Orthorhombic TiNbFe3Pt3 from first principles

TiNbFe3Pt3 was built from V2Fe3Pt3 (Pmmm) by replacing V by Nb, then making a 1 + 1 superlattice of Nb and Ti (001) planes ({001} on the underlying tetragonal axes).

How was it computed?
VASP relaxed the cell in PBEsol, with PBE PAW potentials (Ti_sv, Fe, Nb_sv, Pt), a 450 eV cutoff, Gaussian smearing of 0.1 eV. A copy was also relaxed with the machine-learned potential MACE-MPA-0.

Computing times, on virtual CPUs of a shared AMD EPYC server
Method | k-points | One run
PBEsol (VASP) | 10×10×5 | not given
r2SCAN (VASP) | 10×10×5 | not given
v2-sregTM (VASP) | 10×10×5 | not given
MACE-MPA-0 | n/a | under 1 s on 1 CPU
PBEsol+DMFT (w2dynamics) | 10×10×6 | 24 min on 16 CPUs
One run is the wall time to compute the 8-atom cell from scratch, at fixed geometry with those k-points, plus any analysis of its bands, orbitals and charges, which differs between methods. DMFT's k-points and times are for primitive cells, which can have fewer atoms, and one run covers its bands and all the iterations of its loop.

The density of states is a broadened average over interpolated bands, and can be 20% or more from the value at the Fermi level itself. Bulk TiNbFe3Pt3 (1 + 1 superlattice) was computed with parallel spins. At its relaxed geometry under PBEsol, one antiparallel start ends about 35 meV per magnetic atom higher, and no other order was tried.

What does the calculation predict?
Formation energy (eV/atom): PBEsol gives −0.506, MACE-MPA-0 gives −0.463
Spin moment per atom (μB): PBEsol gives 0.56
Volume per atom (Å³): PBEsol gives 13.55, MACE-MPA-0 gives 14.15
Bulk modulus (GPa): MACE-MPA-0 gives 207
Density of states within 0.4 eV of E_F (states/eV per atom): PBEsol gives 0.78

It has no band gap in PBEsol, and the states at the Fermi level are mainly Fe d. Dynamical mean-field theory (PBEsol+DMFT in w2dynamics; U = 6.6 eV and J = 0.82 eV on Fe d; U = 3 eV and J = 0.48 eV on Nb d; U = 3.7 eV and J = 0.57 eV on Ti d) describes the paramagnet at 600 K. Such results depend on U and J. The paramagnet is a metal whose quasiparticles are damped, so its mass enhancement is rough. It has a mass enhancement of 2.6 and unscreened d moments of up to 1.7 μB.

What is known of its stability?
At 0 K, MACE-MPA-0 finds no imaginary vibration in a supercell of 32 atoms.

Where are the atoms?
The crystal is orthorhombic (Pmm2). Its primitive cell in POSCAR format:
TiNbFe3Pt3
1.0
3.7852 0 0
0 3.8291 0
0 0 7.4805
Ti Nb Fe Pt
1 1 3 3
Direct
0 0 0.2333
0 0 0.7689
0.5 0 0.001
0 0.5 0.0008
0 0.5 0.4984
0.5 0 0.4978
0.5 0.5 0.242
0.5 0.5 0.7577